IrPtSi2 (Pmn21)

IrPtSi2 was derived from IrNiSi2 (Pmn21; itself made from NiSi by substitution) by replacing Ni by Pt.

Method
Structure relaxed by PBE in the program GPAW. Relaxed separately: the machine-learned potential PET-OMat-S.

Computing times, on virtual CPUs of a shared server
Method | k-points | One run
PBE (GPAW) | 12×8×7 | 2.4 min on 8 CPUs
LAK (VASP) | 12×8×7 | not given
PET-OMat-S | n/a | under 1 s on 1 CPU
One run is the wall time to compute the 8-atom cell from scratch, at fixed geometry with those k-points, plus any analysis of its bands, orbitals and charges, which differs between methods.

The density of states is a broadened average over interpolated bands, and can be 20% or more from the value at the Fermi level itself.

Structure
The crystal is orthorhombic (Pmn21). Its primitive cell in POSCAR format:
IrPtSi2
1.0
3.5733 0 0
0 5.4791 0
0 0 6.0943
Si Pt Ir
4 2 2
Direct
0 0.933 0.4218
0.5 0.5738 0.581
0 0.4262 0.081
0.5 0.067 0.9218
0 0.2491 0.6988
0.5 0.7509 0.1988
0.5 0.2524 0.2984
0 0.7476 0.7984

Stability
At 0 K, PET-OMat-S finds no imaginary vibration in a supercell of 64 atoms.

Properties
Property | Method and value
Formation energy (eV/atom) | PBE gives −0.703, PET-OMat-S gives −0.726
Volume per atom (Å³) | PBE gives 14.91, PET-OMat-S gives 14.89
Bulk modulus (GPa) | PET-OMat-S gives 202
Density of states at E_F (states/eV per atom) | PBE gives 0.13

It has no band gap in PBE, and the states at the Fermi level are mainly Ir d and Pt d.